Relaxed structures: HfO2

One point defect at a time was put into HfO2: O vacancy (4-fold site); O interstitial; Cu interstitial. The perfect cell has 24 atoms. Its lattice was held, and the atoms relaxed.

A neutral O vacancy (4-fold site) in HfO2 (P21/c), 24-atom cell, relaxed in PBEsol (VASP):
23
Lattice="4.2014 0 5.1693 -5.0776 5.1566 0.0028 -5.0776 -5.1566 0.0028" pbc="T T T"
O -7.367 1.316 0.104
O -2.301 1.377 0.097
O -5.603 -0.831 0.833
O -0.499 -0.837 0.826
Hf -8.929 0.223 1.085
Hf -3.872 0.227 1.072
Hf -1.673 -2.36 1.52
Hf -1.652 2.792 1.504
O -4.981 -3.392 1.752
O -5.029 1.737 1.766
O -3.22 3.899 2.443
O -3.241 -1.245 2.52
O -2.717 -3.916 2.695
O -2.734 1.243 2.679
O -0.934 -1.741 3.408
O -0.931 3.418 3.43
Hf -4.279 -2.801 3.673
Hf -4.286 2.349 3.657
Hf -2.112 -0.234 4.094
Hf 2.987 -0.229 4.09
O -5.446 0.832 4.349
O -0.371 0.836 4.356
O 1.413 -1.33 5.069

A neutral Cu interstitial in HfO2 (P21/c), 24-atom cell, spin-polarized, relaxed in PBEsol (VASP):
25
Lattice="4.2014 0 5.1693 -5.0776 5.1566 0.0028 -5.0776 -5.1566 0.0028" pbc="T T T"
O -7.322 1.341 0.135
O -2.263 1.361 0.124
O -5.382 -1.04 0.707
O -0.513 -0.804 0.866
Hf -8.927 0.219 1.13
Hf -3.73 0.216 1.051
Hf -1.671 -2.283 1.528
Hf -1.68 2.826 1.599
O -4.962 1.779 1.732
O -5.033 -3.428 1.828
Cu -6.192 0.282 1.849
O -3.233 -1.228 2.516
O -3.378 3.868 2.561
O -2.778 -3.848 2.731
O -2.719 1.238 2.712
O -0.946 -1.769 3.402
O -1.004 3.319 3.536
Hf -4.317 -2.792 3.715
Hf -4.271 2.361 3.709
Hf -2.087 -0.25 4.089
Hf 2.968 -0.211 4.126
O -5.438 0.831 4.381
O -0.353 0.801 4.378
O -3.641 -1.308 5.105
O 1.427 -1.34 5.11
